Relaxed structures: Pb2HfTiO6

A uniaxial stress strained Pb2HfTiO6 along [010]. Positive strain is tensile. Indices refer to the conventional cell of the ordered crystal (Pmm2). On the tetragonal axes of the simpler crystal in which Ti and Hf aren't told apart, [010] is of the type <100>. The atoms and the rest of the lattice relaxed, so that the only stress is the imposed one.

Pb2HfTiO6 (Pmm2), -0.75% uniaxial strain along [010], relaxed in PBE (VASP):
{"group": "Pmm2", "cell": {"a": 4.055, "b": 7.952, "c": 4.316}, "sites": [["Hf", "1a", 0, 0, 0.9005], ["O", "1a", 0, 0, 0.4416], ["O", "1b", 0, 0.5, 0.4765], ["O", "1c", 0.5, 0, 0.9745], ["O", "1d", 0.5, 0.5, 0.9704], ["O", "2g", 0, 0.2596, 0.9768], ["Pb", "2h", 0.5, 0.2575, 0.3388], ["Ti", "1b", 0, 0.5, 0.8852]]}

Pb2HfTiO6 (Pmm2), +0.75% uniaxial strain along [010], relaxed in PBE (VASP):
{"group": "Pmm2", "cell": {"a": 4.051, "b": 8.072, "c": 4.264}, "sites": [["Hf", "1a", 0, 0, 0.9056], ["O", "1a", 0, 0, 0.4399], ["O", "1b", 0, 0.5, 0.4742], ["O", "1c", 0.5, 0, 0.9749], ["O", "1d", 0.5, 0.5, 0.9717], ["O", "2g", 0, 0.2596, 0.9727], ["Pb", "2h", 0.5, 0.2577, 0.34], ["Ti", "1b", 0, 0.5, 0.8882]]}

Pb2HfTiO6 (Pmm2), +1.5% uniaxial strain along [010], relaxed in PBE (VASP):
{"group": "Pmm2", "cell": {"a": 4.047, "b": 8.132, "c": 4.245}, "sites": [["Hf", "1a", 0, 0, 0.9075], ["O", "1a", 0, 0, 0.4393], ["O", "1b", 0, 0.5, 0.4735], ["O", "1c", 0.5, 0, 0.9753], ["O", "1d", 0.5, 0.5, 0.9724], ["O", "2g", 0, 0.2595, 0.9712], ["Pb", "2h", 0.5, 0.2578, 0.3401], ["Ti", "1b", 0, 0.5, 0.8895]]}

Pb2HfTiO6 (Pmm2), +1.5% uniaxial strain along [010], other dimensions held, relaxed in PBE (VASP):
{"group": "Pmm2", "cell": {"a": 4.054, "b": 8.132, "c": 4.287}, "sites": [["Hf", "1a", 0, 0, 0.9046], ["O", "1a", 0, 0, 0.4418], ["O", "1b", 0, 0.5, 0.4778], ["O", "1c", 0.5, 0, 0.9763], ["O", "1d", 0.5, 0.5, 0.9739], ["O", "2g", 0, 0.2593, 0.9727], ["Pb", "2h", 0.5, 0.2574, 0.3359], ["Ti", "1b", 0, 0.5, 0.8883]]}
